Relaxed structures: RuIr3O8

The amount of F in RuIr3O8 was varied, by putting it in place of one O atom (site 3 of 3) in cells of 24 and 12 atoms. In each cell the atoms and the lattice relaxed.

F substituting for O (site 3 of 3) in RuIr3O8 (Cmmm), 6.25% F, relaxed in PBE (Quantum ESPRESSO):
{"group": "Imm2", "cell": {"a": 6.402, "b": 12.707, "c": 6.475}, "sites": [["F", "2b", 0, 0.5, 0.6995], ["Ir", "4d", 0, 0.1235, 0.4983], ["Ir", "4d", 0, 0.2506, 0.997], ["Ir", "4d", 0, 0.371, 0.4946], ["O", "2a", 0, 0, 0.3035], ["O", "2a", 0, 0, 0.6919], ["O", "2b", 0, 0.5, 0.3146], ["O", "4d", 0, 0.2485, 0.6891], ["O", "4d", 0, 0.2486, 0.3051], ["O", "8e", 0.1914, 0.377, 0.0026], ["O", "8e", 0.1915, 0.1251, 0.9977], ["Ru", "2a", 0, 0, 0.9976], ["Ru", "2b", 0, 0.5, 0.0238]]}

F substituting for O (site 3 of 3) in RuIr3O8 (Cmmm), 12.5% F, relaxed in PBE (Quantum ESPRESSO):
12
Lattice="3.2002 -3.2754 0 3.2002 3.2754 0 0 0 6.359" pbc="T T T"
O 3.2 -1.292 0
O 3.2 1.225 0
Ir 3.2 3.238 0
O 1.225 0 1.602
Ir 3.2 -0.047 1.556
O 5.175 0 1.602
Ru 3.2 -3.133 3.179
O 3.2 -1.239 3.179
F 3.2 1.297 3.179
O 1.225 0 4.757
Ir 3.2 -0.047 4.803
O 5.175 0 4.757
